Relaxed structures: VW3Ge2Si6

Films of VW3Ge2Si6 with (100) faces were cut to different thicknesses. Each has the bulk's composition, and bare surfaces. Indices refer to the conventional cell of the ordered crystal (C2/m). The in-plane lattice was held at the bulk's, and all atoms relaxed.

The (100) surface of VW3Ge2Si6 (C2/m), 3.9 Å film, relaxed in PBEsol:
12
Lattice="4.5422 0 0 0 9.0693 0 0 0 15.6275" pbc="T T F"
Si 2.271 6.821 6.37
Si 0 0.324 6.639
Ge 2.271 2.314 6.589
Si 0 4.221 6.664
W 0 6.77 7.291
V 2.271 4.528 7.814
W 2.271 9.063 7.814
W 0 2.286 8.336
Si 0 4.835 8.963
Ge 2.271 6.742 9.038
Si 0 8.732 8.988
Si 2.271 2.236 9.258

The (100) surface of VW3Ge2Si6 (C2/m), 7.9 Å film, relaxed in PBEsol:
24
Lattice="4.5422 0 0 0 9.0693 0 0 0 19.5773" pbc="T T F"
Ge 2.271 2.261 6.257
Si 2.271 6.768 6.538
Si 0 0.036 6.672
Si 0 4.495 6.769
W 0 2.262 7.848
W 0 6.795 7.803
W 2.271 0.008 7.863
V 2.271 4.51 7.861
Si 2.271 2.283 9.04
Ge 2.271 6.76 9.12
Si 0 4.571 9.185
Si 0 9.024 9.167
Si 2.271 0.025 10.41
Si 2.271 4.479 10.392
Ge 0 2.289 10.458
Si 0 6.766 10.538
V 0 4.539 11.716
W 2.271 6.788 11.729
W 0 9.042 11.714
W 2.271 2.255 11.774
Si 2.271 4.555 12.809
Si 2.271 9.014 12.905
Si 0 2.282 13.039
Ge 0 6.789 13.32

The (100) surface of VW3Ge2Si6 (C2/m), 11.8 Å film, relaxed in PBEsol:
36
Lattice="4.5422 0 0 0 9.0693 0 0 0 23.5272" pbc="T T F"
Ge 2.271 2.237 6.224
Si 2.271 6.787 6.512
Si 0 0.038 6.661
Si 0 4.501 6.761
W 2.271 0.008 7.846
W 0 2.267 7.845
V 2.271 4.512 7.832
W 0 6.796 7.826
Si 2.271 2.294 9.029
Ge 2.271 6.754 9.107
Si 0 9.038 9.144
Si 0 4.556 9.178
Si 2.271 0.032 10.442
Ge 0 2.29 10.446
Si 2.271 4.485 10.47
Si 0 6.772 10.46
W 2.271 2.257 11.769
V 0 4.521 11.764
W 2.271 6.786 11.758
W 0 9.056 11.764
Si 0 2.271 13.068
Si 2.271 4.558 13.057
Ge 0 6.753 13.081
Si 2.271 9.011 13.085
Si 0 4.487 14.35
Si 0 0.005 14.383
Ge 2.271 2.289 14.42
Si 2.271 6.749 14.499
W 0 2.247 15.701
V 2.271 4.531 15.695
W 0 6.776 15.682
W 2.271 9.034 15.682
Si 0 4.542 16.766
Si 0 9.005 16.866
Si 2.271 2.255 17.015
Ge 2.271 6.806 17.303
